Computed properties of Ru3RhAl8 (Immm)

This crystal was modelled from RuAl2 (I4/mmm) by replacing 25% of the Ru by Rh in an ordered pattern.

Structure relaxed by r2SCAN in the program VASP. Relaxed separately: PBEsol (VASP), the machine-learned potential SevenNet-l3i5 and BEEF-vdW (VASP).

Computing times, on virtual CPUs of a shared Intel Xeon server
Method | k-points | One run
r2SCAN (VASP) | 8×8×8 | 3.7 min on 6 CPUs
PBEsol (VASP) | 8×8×8 | 3.9 min on 2 CPUs
BEEF-vdW (VASP) | 8×8×8 | 3.9 min on 4 CPUs
SevenNet-l3i5 | n/a | under 1 s on 1 CPU
One run is the wall time to compute the 12-atom cell from scratch, at fixed geometry with those k-points, plus any analysis of its bands, orbitals and charges, which differs between methods.

BEEF-vdW is a GGA with nonlocal correlation for dispersion forces, fitted with surface chemistry in mind. The density of states is a broadened average over interpolated bands, and can be 20% or more from the value at the Fermi level itself.

Orthorhombic, Immm (No. 71), with a = 4.431 Å, b = 8.411 Å, c = 8.859 Å
Al 8l (0, 0.161, 0.252), 4g (0, 0.342, 0), 4h (1/2, 0.160, 0)
Rh 2a (0, 0, 0)
Ru 4j (0, 1/2, 0.248), 2c (0, 0, 1/2)

Property | r2SCAN | PBEsol | SevenNet-l3i5 | BEEF-vdW
Formation energy (eV/atom) | −0.763 | −0.679 | −0.747 | −0.692
Volume per atom (Å³) | 13.76 | 13.74 | 14.12 | 14.11
Bulk modulus (GPa) | n/a | n/a | 143 | n/a
Density of states within 0.4 eV of E_F (states/eV per atom) | 0.31 | 0.34 | n/a | 0.35

It has no band gap in r2SCAN, and the states at the Fermi level are mainly Ru d and Rh d.

At 0 K, SevenNet-l3i5 finds no imaginary vibration in a supercell of 24 atoms. Its r2SCAN energy of mixing from RuAl2 and RhAl2 in the I4/mmm structure is +18 meV/atom.